Relaxed structures: CaCl2

In CaCl2, every Ca atom was replaced by Mg, Sr or Cd. Each began in the structure of CaCl2, and the atoms and the lattice relaxed within its symmetry.

CaCl2 (Pnnm), relaxed in PW91 (VASP):
{"group": "Pnnm", "cell": {"a": 6.36, "b": 6.516, "c": 4.188}, "sites": [["Ca", "2a", 0, 0, 0], ["Cl", "4g", 0.2149, 0.8217, 0.5]]}

CaCl2 (Pnnm), relaxed in SCAN (VASP):
{"group": "Pnnm", "cell": {"a": 6.209, "b": 6.437, "c": 4.137}, "sites": [["Ca", "2a", 0, 0, 0], ["Cl", "4g", 0.2325, 0.8375, 0.5]]}

CaCl2 (Pnnm), relaxed in LDA (SIESTA):
{"group": "Pnnm", "cell": {"a": 5.933, "b": 6.339, "c": 4.061}, "sites": [["Ca", "2a", 0, 0, 0], ["Cl", "4g", 0.2497, 0.3533, 0]]}

MgCl2 (Pnnm), relaxed in PBEsol (Quantum ESPRESSO):
{"group": "Pnnm", "cell": {"a": 5.758, "b": 6.026, "c": 3.69}, "sites": [["Cl", "4g", 0.2261, 0.8306, 0.5], ["Mg", "2a", 0, 0, 0]]}

MgCl2 (Pnnm), relaxed in SCAN (VASP):
{"group": "Pnnm", "cell": {"a": 5.75, "b": 6.033, "c": 3.678}, "sites": [["Cl", "4g", 0.2271, 0.8312, 0.5], ["Mg", "2a", 0, 0, 0]]}

MgCl2 (Pnnm), relaxed in LDA (SIESTA):
{"group": "Pnnm", "cell": {"a": 5.603, "b": 5.985, "c": 3.666}, "sites": [["Cl", "4g", 0.2436, 0.8448, 0.5], ["Mg", "2a", 0, 0, 0]]}

SrCl2 (Pnnm), relaxed in SCAN (VASP):
{"group": "Pnnm", "cell": {"a": 6.617, "b": 6.721, "c": 4.474}, "sites": [["Cl", "4g", 0.2096, 0.8201, 0.5], ["Sr", "2a", 0, 0, 0]]}

CdCl2 (Pnnm), relaxed in PW91 (VASP):
{"group": "Pnnm", "cell": {"a": 6.135, "b": 6.458, "c": 3.937}, "sites": [["Cd", "2a", 0, 0, 0], ["Cl", "4g", 0.228, 0.8375, 0.5]]}

CdCl2 (Pnnm), relaxed in SCAN (VASP):
{"group": "Pnnm", "cell": {"a": 6.026, "b": 6.309, "c": 3.885}, "sites": [["Cd", "2a", 0, 0, 0], ["Cl", "4g", 0.2406, 0.8449, 0.5]]}

CdCl2 (Pnnm), relaxed in LDA (SIESTA):
{"group": "Pnnm", "cell": {"a": 5.813, "b": 6.171, "c": 3.845}, "sites": [["Cd", "2a", 0, 0, 0], ["Cl", "4g", 0.2458, 0.3586, 0]]}

CdCl2 (Pnnm), held on the lattice of CaCl2, relaxed in PBEsol (Quantum ESPRESSO):
{"group": "Pnnm", "cell": {"a": 6.191, "b": 6.413, "c": 4.124}, "sites": [["Cd", "2a", 0, 0, 0], ["Cl", "4g", 0.1958, 0.8148, 0.5]]}

CdCl2 (Pnnm), held on the lattice of CaCl2, relaxed in SCAN (VASP):
{"group": "Pnnm", "cell": {"a": 6.308, "b": 6.423, "c": 4.147}, "sites": [["Cd", "2a", 0, 0, 0], ["Cl", "4g", 0.1968, 0.8139, 0.5]]}

CdCl2 (Pnnm), held on the lattice of CaCl2, relaxed in LDA (SIESTA):
{"group": "Pnnm", "cell": {"a": 5.936, "b": 6.334, "c": 4.061}, "sites": [["Cd", "2a", 0, 0, 0], ["Cl", "4g", 0.2251, 0.8369, 0.5]]}
